Relaxed structures: Mn2CoGe

Biaxial strain was applied to Mn2CoGe in the (001) plane. Positive strain is tensile. The atoms and the rest of the lattice relaxed, so that the only stress is the imposed one.

Mn2CoGe (F-43m), spin-polarized, relaxed in LDA (our DFT code):
{"group": "F-43m", "cell": {"a": 5.586}, "sites": [["Co", "4b", 0, 0, 0.5], ["Ge", "4d", 0.25, 0.25, 0.75], ["Mn", "4a", 0, 0, 0], ["Mn", "4c", 0.25, 0.25, 0.25]]}

Mn2CoGe (F-43m), spin-polarized, relaxed in r2SCAN-L (VASP) (doubtful):
{"group": "F-43m", "cell": {"a": 5.734}, "sites": [["Co", "4b", 0, 0, 0.5], ["Ge", "4d", 0.25, 0.25, 0.75], ["Mn", "4a", 0, 0, 0], ["Mn", "4c", 0.25, 0.25, 0.25]]}

Mn2CoGe (F-43m), -0.75% biaxial strain in the (001) plane, spin-polarized, relaxed in PBEsol (VASP) (doubtful):
{"group": "I-4m2", "cell": {"a": 3.964, "c": 5.708}, "sites": [["Co", "2b", 0, 0, 0.5], ["Ge", "2c", 0, 0.5, 0.25], ["Mn", "2a", 0, 0, 0], ["Mn", "2d", 0, 0.5, 0.75]]}

Mn2CoGe (F-43m), -0.75% biaxial strain in the (001) plane, spin-polarized, relaxed in LDA (our DFT code):
{"group": "I-4m2", "cell": {"a": 3.92, "c": 5.649}, "sites": [["Co", "2b", 0, 0, 0.5], ["Ge", "2c", 0, 0.5, 0.25], ["Mn", "2a", 0, 0, 0], ["Mn", "2d", 0, 0.5, 0.75]]}

Mn2CoGe (F-43m), -0.75% biaxial strain in the (001) plane, spin-polarized, relaxed in r2SCAN (our DFT code) (doubtful):
{"group": "I-4m2", "cell": {"a": 4.176, "c": 6.039}, "sites": [["Co", "2b", 0, 0, 0.5], ["Ge", "2c", 0, 0.5, 0.25], ["Mn", "2a", 0, 0, 0], ["Mn", "2d", 0, 0.5, 0.75]]}

Mn2CoGe (F-43m), -1.5% biaxial strain in the (001) plane, spin-polarized, relaxed in PBEsol (VASP):
{"group": "I-4m2", "cell": {"a": 3.934, "c": 5.771}, "sites": [["Co", "2b", 0, 0, 0.5], ["Ge", "2c", 0, 0.5, 0.25], ["Mn", "2a", 0, 0, 0], ["Mn", "2d", 0, 0.5, 0.75]]}

Mn2CoGe (F-43m), -1.5% biaxial strain in the (001) plane, spin-polarized, relaxed in LDA (our DFT code):
{"group": "I-4m2", "cell": {"a": 3.89, "c": 5.715}, "sites": [["Co", "2b", 0, 0, 0.5], ["Ge", "2c", 0, 0.5, 0.25], ["Mn", "2a", 0, 0, 0], ["Mn", "2d", 0, 0.5, 0.75]]}

Mn2CoGe (F-43m), -1.5% biaxial strain in the (001) plane, spin-polarized, relaxed in r2SCAN (our DFT code) (doubtful):
{"group": "I-4m2", "cell": {"a": 4.145, "c": 6.122}, "sites": [["Co", "2b", 0, 0, 0.5], ["Ge", "2c", 0, 0.5, 0.25], ["Mn", "2a", 0, 0, 0], ["Mn", "2d", 0, 0.5, 0.75]]}

Mn2CoGe (F-43m), -2.25% biaxial strain in the (001) plane, spin-polarized, relaxed in PBEsol (VASP):
{"group": "I-4m2", "cell": {"a": 3.904, "c": 5.835}, "sites": [["Co", "2b", 0, 0, 0.5], ["Ge", "2c", 0, 0.5, 0.25], ["Mn", "2a", 0, 0, 0], ["Mn", "2d", 0, 0.5, 0.75]]}

Mn2CoGe (F-43m), -2.25% biaxial strain in the (001) plane, spin-polarized, relaxed in LDA (our DFT code):
{"group": "I-4m2", "cell": {"a": 3.861, "c": 5.783}, "sites": [["Co", "2b", 0, 0, 0.5], ["Ge", "2c", 0, 0.5, 0.25], ["Mn", "2a", 0, 0, 0], ["Mn", "2d", 0, 0.5, 0.75]]}

Mn2CoGe (F-43m), -2.25% biaxial strain in the (001) plane, spin-polarized, relaxed in r2SCAN (our DFT code) (doubtful):
{"group": "I-4m2", "cell": {"a": 4.113, "c": 6.204}, "sites": [["Co", "2b", 0, 0, 0.5], ["Ge", "2c", 0, 0.5, 0.25], ["Mn", "2a", 0, 0, 0], ["Mn", "2d", 0, 0.5, 0.75]]}

Mn2CoGe (F-43m), -2.25% biaxial strain in the (001) plane, other dimensions held, spin-polarized, relaxed in PBEsol (VASP):
{"group": "I-4m2", "cell": {"a": 3.904, "c": 5.648}, "sites": [["Co", "2b", 0, 0, 0.5], ["Ge", "2c", 0, 0.5, 0.25], ["Mn", "2a", 0, 0, 0], ["Mn", "2d", 0, 0.5, 0.75]]}

Mn2CoGe (F-43m), -2.25% biaxial strain in the (001) plane, other dimensions held, spin-polarized, relaxed in LDA (our DFT code):
{"group": "I-4m2", "cell": {"a": 3.861, "c": 5.586}, "sites": [["Co", "2b", 0, 0, 0.5], ["Ge", "2c", 0, 0.5, 0.25], ["Mn", "2a", 0, 0, 0], ["Mn", "2d", 0, 0.5, 0.75]]}

Mn2CoGe (F-43m), -2.25% biaxial strain in the (001) plane, other dimensions held, spin-polarized, relaxed in r2SCAN-L (VASP) (doubtful):
{"group": "I-4m2", "cell": {"a": 3.963, "c": 5.734}, "sites": [["Co", "2b", 0, 0, 0.5], ["Ge", "2c", 0, 0.5, 0.25], ["Mn", "2a", 0, 0, 0], ["Mn", "2d", 0, 0.5, 0.75]]}

Mn2CoGe (F-43m), -2.25% biaxial strain in the (001) plane, other dimensions held, spin-polarized, relaxed in r2SCAN (our DFT code) (doubtful):
{"group": "I-4m2", "cell": {"a": 4.113, "c": 5.951}, "sites": [["Co", "2b", 0, 0, 0.5], ["Ge", "2c", 0, 0.5, 0.25], ["Mn", "2a", 0, 0, 0], ["Mn", "2d", 0, 0.5, 0.75]]}
